Relaxed structures: CuIn

In CuIn, every In atom was replaced by Al or Sn. Each began in the structure of CuIn, and the atoms and the lattice relaxed within its symmetry.

CuIn (Pm-3m), unstable to distortion according to a learned potential, relaxed in PBE (Quantum ESPRESSO):
{"group": "Pm-3m", "cell": {"a": 3.284}, "sites": [["Cu", "1b", 0.5, 0.5, 0.5], ["In", "1a", 0, 0, 0]]}

CuSn (Pm-3m), unstable to distortion according to a learned potential, relaxed in PBE (Quantum ESPRESSO):
{"group": "Pm-3m", "cell": {"a": 3.368}, "sites": [["Cu", "1b", 0.5, 0.5, 0.5], ["Sn", "1a", 0, 0, 0]]}

CuAl (Pm-3m), held on the lattice of CuIn, relaxed in PBE (Quantum ESPRESSO):
{"group": "Pm-3m", "cell": {"a": 3.284}, "sites": [["Al", "1a", 0, 0, 0], ["Cu", "1b", 0.5, 0.5, 0.5]]}
